Relaxed structures: Sn3Si5

One point defect at a time was put into Sn3Si5: Si vacancy (site 1 of 4); Sn vacancy (next to 3 Si and 1 Sn). The perfect cell has 32 atoms. Its lattice was held, and the atoms relaxed.

Sn3Si5 (Amm2), relaxed in PBEsol (GPAW):
{"group": "Amm2", "cell": {"a": 4.142, "b": 8.2, "c": 11.747}, "sites": [["Si", "2a", 0, 0, 0.1132], ["Si", "2a", 0, 0, 0.6264], ["Si", "2b", 0.5, 0, 0.7379], ["Si", "4d", 0, 0.2495, 0.5111], ["Sn", "2b", 0.5, 0, 0.238], ["Sn", "4e", 0.5, 0.239, 0.8812]]}

A neutral Si vacancy (site 1 of 4) in Sn3Si5 (Amm2), 32-atom cell, relaxed in PBEsol (GPAW):
31
Lattice="-8.2842 0 0 4.1421 -8.1999 0 0 0 11.747" pbc="T T T"
Sn -6.174 -2.004 1.394
Sn -2.11 -2.004 1.394
Sn -2.086 -6.259 1.46
Sn 2.086 -6.259 1.46
Si -6.251 -0.054 3.135
Si -2.033 -0.054 3.135
Sn -6.078 -4.129 3.214
Sn -2.207 -4.129 3.214
Si -4.142 -0.015 4.387
Si 0 -4.165 4.525
Si 0 -0.076 4.495
Si -4.142 -4.257 4.993
Si 0 -6.191 5.779
Si 0 -2.119 5.757
Si -4.142 -2.008 5.806
Sn -2.432 -5.942 6.874
Sn 2.432 -5.942 6.874
Sn -6.227 -2.1 7.325
Sn -2.057 -2.1 7.325
Sn -2.133 -7.995 8.852
Sn 2.133 -7.995 8.852
Si -2.091 -4.177 8.898
Si 2.091 -4.177 8.898
Si -4.142 -4.11 10.24
Si 0 -4.147 10.221
Si 0 -8.094 10.317
Si -4.142 -8.182 10.436
Si -4.142 -2.006 11.52
Si 0 -2.102 11.612
Si -4.142 -6.136 11.65
Si 0 -6.122 11.663

A neutral Sn vacancy (next to 3 Si and 1 Sn) in Sn3Si5 (Amm2), 32-atom cell, relaxed in PBEsol (GPAW):
31
Lattice="-8.2842 0 0 4.1421 -8.1999 0 0 0 11.747" pbc="T T T"
Sn 2.071 -6.353 1.362
Sn -2.071 -6.268 1.449
Sn -6.213 -2.07 1.449
Sn -2.071 -1.984 1.362
Si -6.213 -0.069 3.117
Si -2.071 -0.069 3.102
Sn 2.071 -4.247 3.158
Sn -2.071 -4.091 3.158
Si -4.129 -0.069 4.441
Si -0.013 -0.069 4.441
Si -4.142 -4.169 4.702
Si 0 -4.169 4.702
Si -4.08 -6.28 5.876
Si -0.062 -6.28 5.876
Si -4.204 -2.058 5.876
Si 0.062 -2.058 5.876
Sn 2.071 -6.084 7.345
Sn -2.071 -2.254 7.346
Sn -2.071 -6.691 7.586
Sn -6.213 -1.648 7.585
Si -2.071 -4.344 8.983
Si -6.213 -3.993 8.983
Sn -2.071 -0.069 9.134
Si -7.942 -0.069 10.193
Si -4.485 -0.069 10.193
Si -4.142 -4.169 10.31
Si 0 -4.169 10.31
Si -4.109 -6.281 11.566
Si -0.033 -6.281 11.566
Si -4.175 -2.057 11.566
Si 0.033 -2.057 11.566
